Computed properties of Mg4Zn4Se3S5 (P1)

This crystal was modelled from MgZnS2 (Pna21) by replacing 37.5% of the S by Se in an ordered pattern.

Method
The geometry is from r2SCAN (500 eV cutoff). Values from the hybrid HSE06 and PBEsol follow a separate relaxation.

Computing times, on virtual CPUs of a shared AMD EPYC server
Method | k-points | One run
r2SCAN | 4×4×4 | 3.8 min on 1 CPU
PBEsol | 4×4×4 | 2.5 min on 1 CPU
HSE06 | 3×3×3 | 2.4 min on 2 CPUs
One run is the wall time to compute the 16-atom cell from scratch, at fixed geometry with those k-points, plus any analysis of its bands, orbitals and charges, which differs between methods. Semilocal runs correct the energies, forces and stresses of HSE06 for a coarse k-mesh, and a single run's time leaves them out.

The formation energy's elemental references include the S8 molecule. The HSE06 k-mesh is coarse, which can put its gap about 0.05 eV off.

Structure
The crystal is triclinic (P1). Its primitive cell in extended XYZ format, in Å:
16
Lattice="-6.9311 0.0065 0.0046 0.0075 -7.9798 -0.0075 -0.0043 0.0061 6.4624" pbc="T T T"
Mg -0.643 -1.031 6.373
Mg -6.265 -6.921 3.143
Mg -2.804 -5.034 3.278
Mg -4.09 -3.005 6.379
S -0.534 -4.937 2.39
S -6.431 -3.051 5.632
S -2.976 -0.933 5.636
S -3.945 -7.006 2.392
S -2.813 -5.029 5.74
Se -0.651 -1.046 2.483
Se -6.267 -6.889 5.716
Se -4.107 -2.963 2.498
Zn -0.585 -4.937 0.045
Zn -6.428 -3.044 3.29
Zn -2.965 -0.942 3.292
Zn -3.925 -6.965 0.046

Stability
At 0 K, r2SCAN finds no imaginary vibration at the zone centre.

Properties
Property | r2SCAN | HSE06 | PBEsol
Band gap (eV) | 3.14 | 3.58 | 2.42
Formation energy (eV/atom) | −1.256 | −1.217 | −1.048
Volume per atom (Å³) | 22.34 | 22.56 | 22.07
Mean static permittivity | 7.7 | n/a | 8.2
Bulk modulus (GPa) | n/a | 62 | 62

In r2SCAN the gap is direct; the valence edge is mainly Se p and S p; the conduction edge is mainly Mg s, Zn s and S s.